Ga5AsSb4 (Imm2)

The starting structure is that of GaSb (F-43m), with 1/5 of the Sb replaced by As in one ordered arrangement.

Structure relaxed by PBE in the program VASP. Relaxed separately: the machine-learned potential MACE-MPA-0.

Computing times, on virtual CPUs of a shared server
Method | k-points | One run
PBE (VASP) | 6×6×6 | 6.4 min on 1 CPU
MACE-MPA-0 | n/a | under 1 s on 1 CPU
One run is the wall time to compute the 10-atom cell from scratch, at fixed geometry with those k-points, plus any analysis of its bands, orbitals and charges, which differs between methods.

The crystal is orthorhombic (Imm2). Its primitive cell in POSCAR format:
Ga5AsSb4
1.0
-4.3377 0 0
0 0 -6.1084
2.1688 -10.8269 -3.0542
Ga As Sb
5 1 4
Direct
0 0.0246 0
0.5932 0.4004 0.1865
0.2004 0.7936 0.4008
0.7996 0.1945 0.5992
0.4068 0.5868 0.8135
0.5 0.2504 0
0.0973 0.6535 0.1946
0.697 0.0521 0.394
0.303 0.446 0.606
0.9027 0.848 0.8054

At 0 K, PBE finds no imaginary vibration at the zone centre.

Formation energy (eV/atom): PBE gives −0.186, MACE-MPA-0 gives −0.184
Volume per atom (Å³): PBE gives 28.69, MACE-MPA-0 gives 28.57
Bulk modulus (GPa): PBE gives 47, MACE-MPA-0 gives 49
Highest TO phonon at Γ (cm⁻¹): PBE gives 234, MACE-MPA-0 gives 222

It has no band gap in PBE.